Tetragonal RbNa2MnF5 from first principles

The starting structure is that of RbK2PdF5 (P4/mbm), with Pd replaced by Mn, and K replaced by Na.

Method
VASP relaxed the atoms and the lattice in PBE+U, with PBE PAW potentials (F, Na_pv, Mn_pv, Rb_sv), a 520 eV cutoff, Gaussian smearing of 0.05 eV, U = 3.9 eV on Mn d and 3×3×4 k-points along the computed cell's own vectors. r2SCAN was run once at that geometry, with no U, from the same starting spins. The spins are collinear and spin–orbit coupling is left out, so no moment has an orbital part. An atom's moment is the part within a sphere round it, so the atoms' moments needn't add up to the cell's. In a test, such moments on V to Ni lay typically 0.2 to 0.4 μB from measured ordered moments. In a test, a search of spin orders like the one below ended with antiparallel spins for three in four known antiferromagnets, and with parallel ones for seven in eight ferromagnets.

Computing times, on virtual CPUs of a shared server
Method | k-points | Work | Runs | Total CPU time
PBE+U (VASP) | 3×3×4 | 1 cell of 18 atoms, relaxed | 3 | 28 min
r2SCAN (VASP) | 3×3×4 | 1 cell of 18 atoms, fixed geometry | 1 | 30 min
A total includes any relaxation, mostly from another method's geometry, and further runs for band edges, spin states, other properties or references, whose cells and meshes can differ.

A machine-learned potential finds that the relaxed structure, once disturbed, distorts and gains about 86 meV per atom or more. The PBE+U formation energy is against the pure elements, each relaxed by the same method but with no U on Mn. It includes the fitted corrections of Wang et al. (2021) that the Materials Project uses: −0.462 eV for each F and −1.668 eV for each Mn. In a test on known compounds, such values lay typically 0.05 eV per atom from measured enthalpies, and over 0.18 in one case of ten. It doesn't show whether the crystal is stable against other compounds.

Structure
The crystal is tetragonal, P4/mbm (No. 127), with a = 6.848 Å, c = 6.217 Å. These and the sites are of the conventional cell, and the computed one has 18 atoms.

Element | Site | Position | Spin moment in PBE+U (μB) | Spin moment in r2SCAN (μB)
F | 8k | 0.3525, 0.1475, 0.2274 | 0.03 | 0.04
F | 2b | 0, 0, 1/2 | 0.00 | 0.00
Na | 4h | 0.1966, 0.3034, 1/2 | 0.00 | 0.00
Mn | 2d | 0, 1/2, 0 | 4.61 | 4.53
Rb | 2a | 0, 0, 0 | 0.00 | 0.00

Results
Property | Method and value
Net spin moment of the 18-atom cell | PBE+U gives 10.00 μB, r2SCAN gives 10.00 μB
Formation energy | PBE+U gives −2.805 eV/atom
Volume | PBE+U gives 16.20 Å³ per atom

In PBE+U the state given has parallel spins, and a gap at the computed k-points. Its spins started with sizes of 5 μB on Mn. The crystal was first relaxed from a start with parallel spins, and one other pattern of signs was then tried at that geometry. The first state is the one given. The other had antiparallel spins that cancel, and lay within 1 meV per atom of Mn of it, above or below. So small a difference leaves the true order open. The relaxation kept the symmetry of the atoms and their starting spins. Any distortions of under 0.02 Å were then averaged out.